Crystal record: La4FeRu3Si4 (I-42m)

La4FeRu3Si4 was modelled from LaFeSi (P4/nmm) by replacing 75% of the Fe by Mn in an ordered pattern, then replacing Mn by Ru.

The geometry is from PBEsol (Quantum ESPRESSO, 40 Ry cutoff) under symmetry constraints. Values from the machine-learned potential SevenNet-l3i5 follow a separate relaxation.

Computing times, on virtual CPUs of a shared Intel Xeon (Granite Rapids) server
Method | k-points | One run
PBEsol (Quantum ESPRESSO) | 5×5×5 | 2.4 min on 8 CPUs
MS2 (VASP) | 5×5×5 | not given
SevenNet-l3i5 | n/a | under 1 s on 1 CPU
One run is the wall time to compute the 12-atom cell from scratch, at fixed geometry with those k-points, plus any analysis of its bands, orbitals and charges, which differs between methods.

The density of states is a broadened average over interpolated bands, and can be 20% or more from the value at the Fermi level itself. The properties listed below are for a state with no moment on Fe.

The crystal is tetragonal (I-42m). Its primitive cell in extended XYZ format, in Å:
12
Lattice="0 -4.1706 4.1706 0 -4.1706 -4.1706 7.0391 4.1706 0" pbc="T T T"
Si 1.168 -6.256 -0.054
Si 1.168 -2.085 0.054
Si 5.871 0.054 2.085
Si 5.871 -0.054 -2.085
Ru 0 0 0
Ru 0 -4.171 0
Ru 0 -2.085 -2.085
Fe 0 -2.085 2.085
La 4.808 2.085 0.009
La 4.808 -2.085 -0.009
La 2.231 -4.18 -2.085
La 2.231 -4.162 2.085

Property | PBEsol | SevenNet-l3i5
Formation energy (eV/atom) | −0.745 | −0.754
Volume per atom (Å³) | 20.41 | 21.22
Bulk modulus (GPa) | n/a | 66
Density of states within 0.4 eV of E_F (states/eV per atom) | 0.70 | n/a
Shear modulus (GPa) | n/a | 30
Highest phonon at Γ (cm⁻¹) | n/a | 377

It has no band gap in PBEsol. r2SCAN in our DFT code has no result, as it didn't converge within the allowed steps.

At 0 K, PBEsol in our DFT code finds no imaginary vibration at the zone centre.